Relaxed structures: BaCo2F6

Films of BaCo2F6 with (11-20) faces were cut to different thicknesses. Each has the bulk's composition, and bare surfaces. Indices refer to the conventional cell of the ordered crystal (P-31m). The in-plane lattice was held at the bulk's, and all atoms relaxed.

The (11-20) surface of BaCo2F6 (P-31m), 5.3 Å film, spin-polarized, relaxed in HSE06:
18
Lattice="5.543 0 0 0 9.438 0 0 0 17.607" pbc="T T F"
F 1.516 2.984 6.635
F 1.516 6.454 6.635
F 1.137 0 7.32
Co 2.379 1.559 7.526
Co 2.379 7.879 7.526
F 3.624 0 7.831
Ba 0.169 4.719 7.851
F 3.898 2.764 8.21
F 3.898 6.674 8.21
F 1.645 1.955 9.397
F 1.645 7.483 9.397
Ba 5.374 0 9.756
F 1.919 4.719 9.776
Co 3.164 3.16 10.081
Co 3.164 6.278 10.081
F 4.406 4.719 10.287
F 4.027 1.735 10.972
F 4.027 7.703 10.972

The (11-20) surface of BaCo2F6 (P-31m), 5.3 Å film, spin-polarized, relaxed in PBEsol:
18
Lattice="5.6123 0 0 0 9.2078 0 0 0 17.607" pbc="T T F"
F 1.526 2.962 6.743
F 1.526 6.246 6.743
F 1.259 0 7.289
Co 2.496 1.551 7.481
Co 2.496 7.657 7.481
F 3.746 0 7.582
Ba 0.186 4.604 8.077
F 3.998 2.609 8.279
F 3.998 6.599 8.279
F 1.614 1.995 9.328
F 1.614 7.213 9.328
Ba 5.427 0 9.53
F 1.866 4.604 10.025
Co 3.116 3.053 10.126
Co 3.116 6.154 10.126
F 4.354 4.604 10.318
F 4.086 1.642 10.864
F 4.086 7.566 10.864

The (11-20) surface of BaCo2F6 (P-31m), 5.3 Å film, spin-polarized, relaxed in r2SCAN:
18
Lattice="5.5731 0 0 0 9.349 0 0 0 17.607" pbc="T T F"
F 1.589 3.015 6.697
F 1.589 6.334 6.697
F 1.26 0 7.349
Co 2.501 1.568 7.474
Co 2.501 7.781 7.474
F 3.742 0 7.573
Ba 0.194 4.675 8.008
F 4.004 2.612 8.311
F 4.004 6.737 8.311
F 1.569 2.063 9.296
F 1.569 7.286 9.296
Ba 5.379 0 9.599
F 1.832 4.675 10.034
Co 3.072 3.106 10.133
Co 3.072 6.243 10.133
F 4.313 4.675 10.258
F 3.984 1.66 10.911
F 3.984 7.689 10.911

The (11-20) surface of BaCo2F6 (P-31m), 8.0 Å film, spin-polarized, relaxed in HSE06:
27
Lattice="5.543 0 0 0 9.438 0 0 0 20.2651" pbc="T T F"
F 1.732 0 6.613
F 1.633 2.963 6.55
F 1.633 6.475 6.55
Co 2.579 1.553 7.446
Ba 0.087 4.719 7.447
Co 2.579 7.885 7.446
F 3.76 0 8.139
F 3.817 2.952 8.333
F 3.817 6.486 8.333
F 1.601 1.779 9.222
F 1.601 7.659 9.222
F 1.615 4.719 9.493
Ba 0 0 10.133
Co 2.772 3.151 10.133
Co 2.772 6.287 10.133
F 3.928 4.719 10.772
F 3.942 1.779 11.044
F 3.942 7.659 11.044
F 1.726 2.952 11.932
F 1.726 6.486 11.932
F 1.783 0 12.126
Co 2.964 1.553 12.819
Ba 5.456 4.719 12.818
Co 2.964 7.885 12.819
F 3.811 0 13.652
F 3.91 2.963 13.715
F 3.91 6.475 13.715

The (11-20) surface of BaCo2F6 (P-31m), 8.0 Å film, spin-polarized, relaxed in PBEsol:
27
Lattice="5.6123 0 0 0 9.2078 0 0 0 20.2651" pbc="T T F"
F 1.867 0 6.582
F 1.631 2.882 6.629
F 1.631 6.326 6.629
Co 2.623 1.519 7.504
Ba 0.076 4.604 7.517
Co 2.623 7.688 7.504
F 3.806 0 8.213
F 3.864 2.88 8.357
F 3.864 6.327 8.357
F 1.613 1.747 9.25
F 1.613 7.461 9.25
F 1.603 4.604 9.513
Ba 0 0 10.133
Co 2.806 3.089 10.133
Co 2.806 6.119 10.133
F 4.01 4.604 10.752
F 3.999 1.747 11.016
F 3.999 7.461 11.016
F 1.748 2.88 11.908
F 1.748 6.327 11.908
F 1.806 0 12.052
Ba 5.536 4.604 12.748
Co 2.99 1.519 12.761
Co 2.99 7.688 12.761
F 3.981 2.882 13.636
F 3.981 6.326 13.636
F 3.745 0 13.683

The (11-20) surface of BaCo2F6 (P-31m), 8.0 Å film, spin-polarized, relaxed in r2SCAN:
27
Lattice="5.5731 0 0 0 9.349 0 0 0 20.2651" pbc="T T F"
F 1.738 0 6.629
F 1.663 2.941 6.582
F 1.663 6.408 6.582
Co 2.597 1.535 7.47
Ba 0.07 4.675 7.478
Co 2.597 7.814 7.47
F 3.761 0 8.171
F 3.842 2.912 8.356
F 3.842 6.437 8.356
F 1.604 1.777 9.23
F 1.604 7.572 9.23
F 1.621 4.675 9.497
Ba 0 0 10.133
Co 2.787 3.125 10.133
Co 2.787 6.224 10.133
F 3.952 4.675 10.768
F 3.969 1.777 11.035
F 3.969 7.572 11.035
F 1.732 2.912 11.909
F 1.732 6.437 11.909
F 1.812 0 12.094
Co 2.976 1.535 12.795
Ba 5.503 4.675 12.787
Co 2.976 7.814 12.795
F 3.835 0 13.636
F 3.91 2.941 13.683
F 3.91 6.408 13.683

The (11-20) surface of BaCo2F6 (P-31m), 10.6 Å film, spin-polarized, relaxed in HSE06:
36
Lattice="5.543 0 0 0 9.438 0 0 0 22.9231" pbc="T T F"
F 1.576 2.993 6.557
F 1.576 6.445 6.557
F 1.196 0 7.19
Co 2.4 1.562 7.5
Co 2.4 7.876 7.5
Ba 0.044 4.719 7.598
F 3.642 0 7.876
F 3.847 2.823 8.34
F 3.847 6.615 8.34
F 1.514 1.914 9.281
F 1.514 7.524 9.281
F 1.829 4.719 9.379
Ba 5.417 0 9.844
Co 2.876 3.165 10.144
Co 2.876 6.272 10.144
F 4.099 4.719 10.764
F 3.769 1.598 11.038
F 3.769 7.84 11.038
F 1.774 3.121 11.885
F 1.774 6.317 11.885
F 1.445 0 12.159
Co 2.667 1.554 12.779
Co 2.667 7.884 12.779
Ba 0.126 4.719 13.08
F 3.714 0 13.544
F 4.03 2.805 13.642
F 4.03 6.633 13.642
F 1.696 1.896 14.583
F 1.696 7.542 14.583
F 1.901 4.719 15.047
Ba 5.499 0 15.325
Co 3.143 3.157 15.423
Co 3.143 6.281 15.423
F 4.347 4.719 15.733
F 3.967 1.726 16.366
F 3.967 7.712 16.366

The (11-20) surface of BaCo2F6 (P-31m), 10.6 Å film, spin-polarized, relaxed in PBEsol:
36
Lattice="5.6123 0 0 0 9.2078 0 0 0 22.9231" pbc="T T F"
F 1.532 2.963 6.856
F 1.532 6.245 6.856
F 1.276 0 7.357
Co 2.498 1.554 7.615
Co 2.498 7.653 7.615
F 3.741 0 7.739
Ba 0.069 4.604 8.108
F 4.003 2.584 8.53
F 4.003 6.623 8.53
F 1.543 1.947 9.39
F 2.196 4.604 9.411
F 1.543 7.261 9.39
Ba 5.511 0 9.681
Co 2.993 3.032 10.304
Co 2.993 6.176 10.304
F 4.329 4.604 10.838
F 3.869 1.445 11.054
F 3.869 7.762 11.054
F 1.743 3.158 11.869
F 1.743 6.049 11.869
F 1.283 0 12.085
Co 2.619 1.572 12.619
Co 2.619 7.636 12.619
Ba 0.102 4.604 13.242
F 3.416 0 13.513
F 4.069 2.657 13.533
F 4.069 6.551 13.533
F 1.609 2.02 14.393
F 1.609 7.188 14.393
Ba 5.544 0 14.816
F 1.871 4.604 15.184
Co 3.114 3.05 15.308
Co 3.114 6.158 15.308
F 4.336 4.604 15.566
F 4.081 1.641 16.067
F 4.081 7.567 16.067

The (11-20) surface of BaCo2F6 (P-31m), 10.6 Å film, spin-polarized, relaxed in r2SCAN:
36
Lattice="5.5731 0 0 0 9.349 0 0 0 22.9231" pbc="T T F"
F 1.542 2.99 6.707
F 1.542 6.359 6.707
F 1.203 0 7.364
Co 2.443 1.561 7.544
Co 2.443 7.788 7.544
F 3.678 0 7.758
Ba 0.036 4.675 7.884
F 3.956 2.627 8.428
F 3.956 6.722 8.428
F 1.474 2.008 9.315
F 2.133 4.675 9.267
F 1.474 7.341 9.315
Ba 5.441 0 9.756
Co 2.963 3.11 10.17
Co 2.963 6.239 10.17
F 4.275 4.675 10.724
F 3.721 1.484 11.049
F 3.721 7.865 11.049
F 1.853 3.19 11.874
F 1.853 6.159 11.874
F 1.298 0 12.2
Co 2.61 1.565 12.753
Co 2.61 7.784 12.753
Ba 0.133 4.675 13.167
F 4.099 2.667 13.608
F 4.099 6.682 13.608
F 3.44 0 13.656
F 1.617 2.048 14.495
F 1.617 7.301 14.495
Ba 5.537 0 15.039
F 1.896 4.675 15.165
Co 3.13 3.114 15.379
Co 3.13 6.235 15.379
F 4.37 4.675 15.559
F 4.031 1.685 16.216
F 4.031 7.664 16.216
